Relaxed structures: SnSi5C6

One point defect at a time was put into SnSi5C6: Si-on-C antisite (site 1 of 4); Sn vacancy; O interstitial. The perfect cell has 48 atoms. Its lattice was held, and the atoms relaxed.

SnSi5C6 (Pmm2), relaxed in HSE06 (our DFT code):
{"group": "Pmm2", "cell": {"a": 3.149, "b": 9.487, "c": 4.452}, "sites": [["C", "1a", 0, 0, 0.9379], ["C", "1d", 0.5, 0.5, 0.5072], ["C", "2g", 0, 0.337, 0.0088], ["C", "2h", 0.5, 0.1869, 0.515], ["Si", "1b", 0, 0.5, 0.7541], ["Si", "2g", 0, 0.1768, 0.7481], ["Si", "2h", 0.5, 0.3405, 0.2543], ["Sn", "1c", 0.5, 0, 0.2485]]}

SnSi5C6 (Pmm2), relaxed in SG4 (VASP):
{"group": "Pmm2", "cell": {"a": 3.143, "b": 9.481, "c": 4.447}, "sites": [["C", "1a", 0, 0, 0.9362], ["C", "1d", 0.5, 0.5, 0.5075], ["C", "2g", 0, 0.3372, 0.0088], ["C", "2h", 0.5, 0.1875, 0.5155], ["Si", "1b", 0, 0.5, 0.7538], ["Si", "2g", 0, 0.1771, 0.7484], ["Si", "2h", 0.5, 0.3408, 0.2539], ["Sn", "1c", 0.5, 0, 0.2494]]}

A neutral Si-on-C antisite (site 1 of 4) in SnSi5C6 (Pmm2), 48-atom cell, relaxed in HSE06 (our DFT code):
{"group": "Amm2", "cell": {"a": 9.487, "b": 12.596, "c": 8.904}, "sites": [["C", "2a", 0, 0, 0.033], ["C", "4c", 0.3382, 0, 0.9961], ["C", "4c", 0.3438, 0, 0.4945], ["C", "4d", 0, 0.2482, 0.0304], ["C", "4e", 0.5, 0.1246, 0.7485], ["C", "4e", 0.5, 0.125, 0.2452], ["C", "8f", 0.1918, 0.1276, 0.7485], ["C", "8f", 0.1919, 0.1268, 0.2367], ["C", "8f", 0.3395, 0.2475, 0.4962], ["Si", "2a", 0, 0, 0.5322], ["Si", "2b", 0.5, 0, 0.1234], ["Si", "2b", 0.5, 0, 0.6235], ["Si", "4c", 0.1781, 0, 0.125], ["Si", "4c", 0.2027, 0, 0.6399], ["Si", "4e", 0.5, 0.2485, 0.6247], ["Si", "8f", 0.1789, 0.2486, 0.6233], ["Si", "8f", 0.3418, 0.125, 0.3717], ["Si", "8f", 0.3432, 0.1269, 0.8776], ["Sn", "4d", 0, 0.123, 0.8757], ["Sn", "4d", 0, 0.1359, 0.3561]]}

A neutral Si-on-C antisite (site 1 of 4) in SnSi5C6 (Pmm2), 48-atom cell, relaxed in PBEsol (our DFT code):
{"group": "Amm2", "cell": {"a": 9.5, "b": 12.605, "c": 8.923}, "sites": [["C", "2a", 0, 0, 0.0334], ["C", "4c", 0.3383, 0, 0.9961], ["C", "4c", 0.3441, 0, 0.4941], ["C", "4d", 0, 0.2486, 0.0309], ["C", "4e", 0.5, 0.1246, 0.7485], ["C", "4e", 0.5, 0.125, 0.2449], ["C", "8f", 0.1922, 0.1277, 0.7484], ["C", "8f", 0.1923, 0.1266, 0.2365], ["C", "8f", 0.3396, 0.2475, 0.4963], ["Si", "2a", 0, 0, 0.5339], ["Si", "2b", 0.5, 0, 0.1235], ["Si", "2b", 0.5, 0, 0.6239], ["Si", "4c", 0.1784, 0, 0.1248], ["Si", "4c", 0.2037, 0, 0.6403], ["Si", "4e", 0.5, 0.2484, 0.625], ["Si", "8f", 0.179, 0.2485, 0.6232], ["Si", "8f", 0.342, 0.1249, 0.3717], ["Si", "8f", 0.3435, 0.127, 0.8778], ["Sn", "4d", 0, 0.123, 0.8749], ["Sn", "4d", 0, 0.1356, 0.3554]]}

A neutral Si-on-C antisite (site 1 of 4) in SnSi5C6 (Pmm2), 48-atom cell, relaxed in r2SCAN (our DFT code):
{"group": "Amm2", "cell": {"a": 9.507, "b": 12.614, "c": 8.929}, "sites": [["C", "2a", 0, 0, 0.0334], ["C", "4c", 0.3382, 0, 0.9962], ["C", "4c", 0.3439, 0, 0.4946], ["C", "4d", 0, 0.2481, 0.0311], ["C", "4e", 0.5, 0.1247, 0.7486], ["C", "4e", 0.5, 0.125, 0.2453], ["C", "8f", 0.1922, 0.1275, 0.7482], ["C", "8f", 0.1923, 0.1267, 0.2367], ["C", "8f", 0.3394, 0.2476, 0.4962], ["Si", "2a", 0, 0, 0.5318], ["Si", "2b", 0.5, 0, 0.1234], ["Si", "2b", 0.5, 0, 0.6235], ["Si", "4c", 0.1782, 0, 0.1251], ["Si", "4c", 0.2023, 0, 0.6395], ["Si", "4e", 0.5, 0.2486, 0.6246], ["Si", "8f", 0.179, 0.2487, 0.6234], ["Si", "8f", 0.3419, 0.125, 0.3716], ["Si", "8f", 0.3432, 0.1269, 0.8774], ["Sn", "4d", 0, 0.123, 0.8757], ["Sn", "4d", 0, 0.1359, 0.3564]]}

A neutral Sn vacancy in SnSi5C6 (Pmm2), 48-atom cell, spin-polarized, relaxed in HSE06 (our DFT code):
{"group": "Amm2", "cell": {"a": 9.487, "b": 12.596, "c": 8.904}, "sites": [["C", "2b", 0.5, 0, 0.3718], ["C", "2b", 0.5, 0, 0.8721], ["C", "4c", 0.1916, 0, 0.3784], ["C", "4c", 0.1951, 0, 0.8539], ["C", "4d", 0, 0.0763, 0.1566], ["C", "4d", 0, 0.1358, 0.6495], ["C", "4e", 0.5, 0.2497, 0.3724], ["C", "8f", 0.1826, 0.2483, 0.3655], ["C", "8f", 0.3348, 0.1247, 0.121], ["C", "8f", 0.3386, 0.126, 0.6216], ["Si", "4c", 0.3376, 0, 0.9979], ["Si", "4c", 0.3439, 0, 0.5029], ["Si", "4e", 0.5, 0.125, 0.2477], ["Si", "4e", 0.5, 0.1259, 0.7495], ["Si", "8f", 0.1753, 0.1171, 0.254], ["Si", "8f", 0.1754, 0.128, 0.7477], ["Si", "8f", 0.3388, 0.2494, 0.4969], ["Sn", "2a", 0, 0, 0.5044], ["Sn", "4d", 0, 0.2244, 0.0034]]}

A neutral Sn vacancy in SnSi5C6 (Pmm2), 48-atom cell, spin-polarized, relaxed in PBEsol (our DFT code):
{"group": "Amm2", "cell": {"a": 9.5, "b": 12.605, "c": 8.923}, "sites": [["C", "2b", 0.5, 0, 0.3713], ["C", "2b", 0.5, 0, 0.872], ["C", "4c", 0.1922, 0, 0.3787], ["C", "4c", 0.1945, 0, 0.854], ["C", "4d", 0, 0.0708, 0.1571], ["C", "4d", 0, 0.1361, 0.6497], ["C", "4e", 0.5, 0.2495, 0.3724], ["C", "8f", 0.1824, 0.248, 0.365], ["C", "8f", 0.3347, 0.1249, 0.1207], ["C", "8f", 0.3388, 0.126, 0.6218], ["Si", "4c", 0.3368, 0, 0.9977], ["Si", "4c", 0.3444, 0, 0.5033], ["Si", "4e", 0.5, 0.1251, 0.2474], ["Si", "4e", 0.5, 0.1259, 0.7498], ["Si", "8f", 0.1751, 0.1169, 0.2535], ["Si", "8f", 0.1752, 0.1276, 0.7481], ["Si", "8f", 0.3386, 0.2493, 0.4968], ["Sn", "2a", 0, 0, 0.5043], ["Sn", "4d", 0, 0.223, 0.004]]}

A neutral Sn vacancy in SnSi5C6 (Pmm2), 48-atom cell, spin-polarized, relaxed in r2SCAN (our DFT code) (doubtful: this method may have relaxed the cell to another structure than the given one):
{"group": "Amm2", "cell": {"a": 9.507, "b": 12.614, "c": 8.929}, "sites": [["C", "2b", 0.5, 0, 0.372], ["C", "2b", 0.5, 0, 0.8722], ["C", "4c", 0.1905, 0, 0.3744], ["C", "4c", 0.1955, 0, 0.8559], ["C", "4d", 0, 0.1011, 0.1593], ["C", "4d", 0, 0.1325, 0.6514], ["C", "4e", 0.5, 0.2498, 0.3722], ["C", "8f", 0.185, 0.249, 0.366], ["C", "8f", 0.3358, 0.1248, 0.1211], ["C", "8f", 0.3382, 0.1257, 0.6212], ["Si", "4c", 0.3378, 0, 0.9986], ["Si", "4c", 0.3427, 0, 0.5012], ["Si", "4e", 0.5, 0.1249, 0.248], ["Si", "4e", 0.5, 0.1255, 0.7491], ["Si", "8f", 0.1755, 0.127, 0.7491], ["Si", "8f", 0.1767, 0.1197, 0.253], ["Si", "8f", 0.3396, 0.2498, 0.4974], ["Sn", "2a", 0, 0, 0.5025], ["Sn", "4d", 0, 0.2321, 0.0008]]}

A neutral O interstitial in SnSi5C6 (Pmm2), 48-atom cell, relaxed in HSE06 (our DFT code):
49
Lattice="-6.2981 0 -4.4521 6.2981 0 -4.4521 0 -9.4872 0" pbc="T T T"
C 0 -6.297 -8.885
C 0 -3.202 -8.893
C -1.581 -7.659 -6.661
C 1.581 -7.659 -6.661
C -1.57 -4.711 -6.675
C 1.57 -4.711 -6.675
C -1.583 -1.705 -6.703
C 1.583 -1.705 -6.703
Si 0 -1.309 -5.823
Si -3.136 -7.798 -5.613
Si 3.136 -7.798 -5.613
Si 0 -7.675 -5.626
Si 0 -4.759 -5.573
Si -3.128 -1.668 -5.601
Si 3.128 -1.668 -5.601
Si -3.115 -4.76 -5.535
Si 3.115 -4.76 -5.535
C -3.116 -9.477 -4.779
C 3.116 -9.477 -4.779
C 0 -9.262 -4.812
C -3.125 -6.296 -4.425
C 3.125 -6.296 -4.425
C 0 -6.25 -4.414
C -3.123 -3.199 -4.426
C 3.123 -3.199 -4.426
O 0 -2.121 -4.444
C 0 -3.5 -4.191
Sn -4.693 -9.411 -3.43
Sn 4.693 -9.411 -3.43
Si -4.712 -6.223 -3.361
Si 4.712 -6.223 -3.361
Si -4.727 -3.203 -3.357
Si 4.727 -3.203 -3.357
Sn -1.543 -0.027 -3.397
Sn 1.543 -0.027 -3.397
Si -1.576 -6.278 -3.32
Si 1.576 -6.278 -3.32
Si -1.624 -3.337 -3.234
Si 1.624 -3.337 -3.234
C -1.575 -7.743 -2.183
C 1.575 -7.743 -2.183
C -1.581 -1.798 -2.171
C 1.581 -1.798 -2.171
C -1.619 -4.814 -2.131
C 1.619 -4.814 -2.131
Si 0 -7.816 -1.157
Si 0 -4.766 -1.092
Si 0 -1.688 -1.146
C 0 -9.486 -0.314

A neutral O interstitial in SnSi5C6 (Pmm2), 48-atom cell, relaxed in PBEsol (our DFT code):
49
Lattice="-6.3027 0 -4.4614 6.3027 0 -4.4614 0 -9.5004 0" pbc="T T T"
C 0 -6.307 -8.904
C 0 -3.209 -8.913
C -1.582 -7.666 -6.673
C 1.582 -7.666 -6.673
C -1.572 -4.717 -6.69
C 1.572 -4.717 -6.69
C -1.586 -1.712 -6.715
C 1.586 -1.712 -6.715
Si 0 -1.306 -5.84
Si -3.138 -7.808 -5.624
Si 3.138 -7.808 -5.624
Si 0 -7.677 -5.639
Si 0 -4.759 -5.59
Si -3.13 -1.674 -5.611
Si 3.13 -1.674 -5.611
Si -3.115 -4.767 -5.547
Si 3.115 -4.767 -5.547
C -3.117 -9.491 -4.792
C 3.117 -9.491 -4.792
C 0 -9.269 -4.825
C -3.125 -6.306 -4.434
C 0 -6.251 -4.422
C 3.125 -6.306 -4.434
C -3.125 -3.205 -4.436
C 3.125 -3.205 -4.436
O 0 -2.112 -4.438
C 0 -3.501 -4.203
Sn -4.696 -9.423 -3.434
Sn 4.696 -9.423 -3.434
Si -4.715 -6.23 -3.372
Si 4.715 -6.23 -3.372
Si -4.73 -3.209 -3.367
Si 4.73 -3.209 -3.367
Sn -1.543 -0.029 -3.401
Sn 1.543 -0.029 -3.401
Si -1.576 -6.286 -3.328
Si 1.576 -6.286 -3.328
Si -1.629 -3.344 -3.241
Si 1.629 -3.344 -3.241
C -1.576 -7.753 -2.186
C 1.576 -7.753 -2.186
C -1.584 -1.805 -2.172
C 1.584 -1.805 -2.172
C -1.62 -4.823 -2.133
C 1.62 -4.823 -2.133
Si 0 -7.828 -1.158
Si 0 -4.774 -1.096
Si 0 -1.694 -1.148
C 0 -0.001 -0.318

A neutral O interstitial in SnSi5C6 (Pmm2), 48-atom cell, relaxed in r2SCAN (our DFT code):
49
Lattice="-6.307 0 -4.4645 6.307 0 -4.4645 0 -9.5072 0" pbc="T T T"
C 0 -6.31 -8.91
C 0 -3.209 -8.918
C -1.584 -7.671 -6.678
C 1.584 -7.671 -6.678
C -1.573 -4.721 -6.693
C 1.573 -4.721 -6.693
C -1.585 -1.712 -6.718
C 1.585 -1.712 -6.718
Si 0 -1.311 -5.84
Si -3.14 -7.815 -5.629
Si 3.14 -7.815 -5.629
Si 0 -7.689 -5.642
Si -3.12 -4.77 -5.55
Si 0 -4.768 -5.588
Si 3.12 -4.77 -5.55
Si -3.132 -1.672 -5.616
Si 3.132 -1.672 -5.616
C -3.121 -9.497 -4.796
C 3.121 -9.497 -4.796
C 0 -9.278 -4.833
O 0 -2.118 -4.455
C -3.129 -6.309 -4.438
C 0 -6.263 -4.427
C 3.129 -6.309 -4.438
C -3.127 -3.207 -4.438
C 3.127 -3.207 -4.438
C 0 -3.51 -4.201
Sn -4.7 -9.431 -3.438
Sn 4.7 -9.431 -3.438
Si -4.719 -6.237 -3.37
Si 4.719 -6.237 -3.37
Si -4.734 -3.21 -3.365
Si 4.734 -3.21 -3.365
Sn -1.544 -0.028 -3.408
Sn 1.544 -0.028 -3.408
Si -1.578 -6.291 -3.329
Si 1.578 -6.291 -3.329
Si -1.626 -3.344 -3.242
Si 1.626 -3.344 -3.242
C -1.577 -7.756 -2.188
C 1.577 -7.756 -2.188
C -1.584 -1.806 -2.174
C 1.584 -1.806 -2.174
C -1.621 -4.823 -2.138
C 1.621 -4.823 -2.138
Si 0 -7.834 -1.16
Si 0 -4.777 -1.094
Si 0 -1.693 -1.149
C 0 0.001 -0.319

A neutral O interstitial in SnSi5C6 (Pmm2), 48-atom cell, relaxed in SG4 (VASP):
49
Lattice="-6.2862 0 -4.4471 6.2862 0 -4.4471 0 -9.4811 0" pbc="T T T"
C 0 -6.295 -8.876
C 0 -3.205 -8.885
C -1.578 -7.647 -6.652
C 1.578 -7.647 -6.652
C -1.568 -4.707 -6.67
C 1.568 -4.707 -6.67
C -1.581 -1.711 -6.693
C 1.581 -1.711 -6.693
Si 0 -1.301 -5.823
Si -3.129 -7.791 -5.606
Si 3.129 -7.791 -5.606
Si 0 -7.658 -5.621
Si 0 -4.749 -5.574
Si -3.121 -1.672 -5.593
Si 3.121 -1.672 -5.593
Si -3.105 -4.758 -5.529
Si 3.105 -4.758 -5.529
C -3.108 -9.472 -4.781
C 3.108 -9.472 -4.781
C 0 -9.247 -4.811
C -3.116 -6.293 -4.42
C 3.116 -6.293 -4.42
C 0 -6.236 -4.407
C -3.115 -3.199 -4.422
C 3.115 -3.199 -4.422
O 0 -2.103 -4.416
C 0 -3.497 -4.188
Sn -4.684 -9.402 -3.423
Sn 4.684 -9.402 -3.423
Si -4.702 -6.215 -3.363
Si 4.702 -6.215 -3.363
Si -4.717 -3.204 -3.359
Si 4.717 -3.204 -3.359
Sn -1.539 -0.03 -3.387
Sn 1.539 -0.03 -3.387
Si -1.571 -6.273 -3.318
Si 1.571 -6.273 -3.318
Si -1.625 -3.34 -3.229
Si 1.625 -3.34 -3.229
C -1.572 -7.736 -2.178
C 1.572 -7.736 -2.178
C -1.58 -1.805 -2.164
C 1.58 -1.805 -2.164
C -1.616 -4.816 -2.124
C 1.616 -4.816 -2.124
Si 0 -7.811 -1.154
Si 0 -4.766 -1.093
Si 0 -1.693 -1.143
C 0 -0.003 -0.321
